Relaxed structures: Ti2Rh

The amount of Ca in Ti2Rh was varied, by putting it in place of one Rh atom in cells of 27 and 15 atoms. In each cell the atoms and the lattice relaxed.

Ti2Rh (I4/mmm), relaxed in WC (GPAW):
{"group": "I4/mmm", "cell": {"a": 3.041, "c": 9.703}, "sites": [["Rh", "2a", 0, 0, 0], ["Ti", "4e", 0, 0, 0.3378]]}

Ti2Rh (I4/mmm), relaxed in r2SCAN+D3(BJ) (our DFT code):
{"group": "I4/mmm", "cell": {"a": 3.033, "c": 9.733}, "sites": [["Rh", "2a", 0, 0, 0], ["Ti", "4e", 0, 0, 0.3381]]}

Ca substituting for Rh in Ti2Rh (I4/mmm), 11.1% Ca, relaxed in r2SCAN (our DFT code):
{"group": "I4/mmm", "cell": {"a": 9.255, "c": 9.889}, "sites": [["Ca", "2a", 0, 0, 0], ["Rh", "8h", 0.1652, 0.1652, 0.5], ["Rh", "8i", 0, 0.3352, 0], ["Ti", "4e", 0, 0, 0.3418], ["Ti", "16m", 0.1721, 0.1721, 0.1656], ["Ti", "16n", 0, 0.3341, 0.3394]]}

Ca substituting for Rh in Ti2Rh (I4/mmm), 11.1% Ca, relaxed in PBEsol (our DFT code):
{"group": "I4/mmm", "cell": {"a": 9.2, "c": 9.758}, "sites": [["Ca", "2a", 0, 0, 0], ["Rh", "8h", 0.165, 0.165, 0.5], ["Rh", "8i", 0, 0.3361, 0], ["Ti", "4e", 0, 0, 0.3412], ["Ti", "16m", 0.172, 0.172, 0.1659], ["Ti", "16n", 0, 0.3339, 0.3387]]}

Ca substituting for Rh in Ti2Rh (I4/mmm), 11.1% Ca, relaxed in r2SCAN+D3(BJ) (our DFT code):
{"group": "I4/mmm", "cell": {"a": 9.199, "c": 9.812}, "sites": [["Ca", "2a", 0, 0, 0], ["Rh", "8h", 0.1653, 0.1653, 0.5], ["Rh", "8i", 0, 0.3353, 0], ["Ti", "4e", 0, 0, 0.3416], ["Ti", "16m", 0.1718, 0.1718, 0.1657], ["Ti", "16n", 0, 0.334, 0.3389]]}

Ca substituting for Rh in Ti2Rh (I4/mmm), 11.1% Ca, relaxed in HSE06 (our DFT code):
{"group": "I4/mmm", "cell": {"a": 9.184, "c": 9.953}, "sites": [["Ca", "2a", 0, 0, 0], ["Rh", "8h", 0.1656, 0.1656, 0.5], ["Rh", "8i", 0, 0.3351, 0], ["Ti", "4e", 0, 0, 0.3415], ["Ti", "16m", 0.172, 0.172, 0.1662], ["Ti", "16n", 0, 0.3345, 0.3393]]}

Ca substituting for Rh in Ti2Rh (I4/mmm), 20% Ca, relaxed in r2SCAN (our DFT code):
{"group": "I4/m", "cell": {"a": 6.999, "c": 9.879}, "sites": [["Ca", "2a", 0, 0, 0], ["Rh", "8h", 0.1008, 0.7029, 0.5], ["Ti", "4e", 0, 0, 0.3391], ["Ti", "16i", 0.1077, 0.6868, 0.1636]]}

Ca substituting for Rh in Ti2Rh (I4/mmm), 20% Ca, relaxed in PBEsol (our DFT code):
{"group": "I4/m", "cell": {"a": 6.958, "c": 9.738}, "sites": [["Ca", "2a", 0, 0, 0], ["Rh", "8h", 0.1004, 0.7038, 0.5], ["Ti", "4e", 0, 0, 0.3386], ["Ti", "16i", 0.1071, 0.6872, 0.1637]]}

Ca substituting for Rh in Ti2Rh (I4/mmm), 20% Ca, relaxed in WC (GPAW):
{"group": "I4/m", "cell": {"a": 6.969, "c": 9.764}, "sites": [["Ca", "2a", 0, 0, 0], ["Rh", "8h", 0.1011, 0.7035, 0.5], ["Ti", "4e", 0, 0, 0.3384], ["Ti", "16i", 0.1072, 0.6872, 0.1641]]}

Ca substituting for Rh in Ti2Rh (I4/mmm), 20% Ca, relaxed in r2SCAN+D3(BJ) (our DFT code):
{"group": "I4/m", "cell": {"a": 6.952, "c": 9.808}, "sites": [["Ca", "2a", 0, 0, 0], ["Rh", "8h", 0.1007, 0.7026, 0.5], ["Ti", "4e", 0, 0, 0.339], ["Ti", "16i", 0.1071, 0.6877, 0.1638]]}

Ca substituting for Rh in Ti2Rh (I4/mmm), 20% Ca, relaxed in HSE06 (our DFT code):
{"group": "I4/m", "cell": {"a": 6.959, "c": 9.92}, "sites": [["Ca", "2a", 0, 0, 0], ["Rh", "8h", 0.0988, 0.2971, 0.5], ["Ti", "4e", 0, 0, 0.3387], ["Ti", "16i", 0.1079, 0.3139, 0.1637]]}
